Relaxed structures: K2ClBr

A uniaxial stress strained K2ClBr along [11-20]. Positive strain is tensile. Indices refer to the conventional cell of the ordered crystal (R-3m). On the cubic axes of the simpler crystal in which Cl and Br aren't told apart, [11-20] is of the type <110>. The atoms and the rest of the lattice relaxed, so that the only stress is the imposed one.

K2ClBr (R-3m), relaxed in PBE (GPAW):
{"group": "R-3m", "cell": {"a": 4.606, "c": 22.616}, "sites": [["Br", "3b", 0, 0, 0.5], ["Cl", "3a", 0, 0, 0], ["K", "6c", 0, 0, 0.2539]]}

K2ClBr (R-3m), -1.5% uniaxial strain along [11-20], relaxed in PBE (GPAW):
{"group": "C2/m", "cell": {"a": 8.006, "b": 4.537, "c": 8.021, "beta": 109.05}, "sites": [["Br", "2d", 0, 0.5, 0.5], ["Cl", "2a", 0, 0, 0], ["K", "4i", 0.2458, 0.5, 0.2383]]}

K2ClBr (R-3m), +1.5% uniaxial strain along [11-20], relaxed in PBE (GPAW):
{"group": "C2/m", "cell": {"a": 7.95, "b": 4.675, "c": 7.967, "beta": 109.78}, "sites": [["Br", "2d", 0, 0.5, 0.5], ["Cl", "2a", 0, 0, 0], ["K", "4i", 0.2465, 0.5, 0.2383]]}

K2ClBr (R-3m), +3% uniaxial strain along [11-20], relaxed in PBE (GPAW):
{"group": "C2/m", "cell": {"a": 7.922, "b": 4.744, "c": 7.939, "beta": 110.09}, "sites": [["Br", "2d", 0, 0.5, 0.5], ["Cl", "2a", 0, 0, 0], ["K", "4i", 0.2468, 0.5, 0.2383]]}

K2ClBr (R-3m), +3% uniaxial strain along [11-20], other dimensions held, relaxed in PBE (GPAW):
{"group": "C2/m", "cell": {"a": 7.978, "b": 4.744, "c": 7.994, "beta": 109.43}, "sites": [["Br", "2d", 0, 0.5, 0.5], ["Cl", "2a", 0, 0, 0], ["K", "4i", 0.247, 0.5, 0.2385]]}
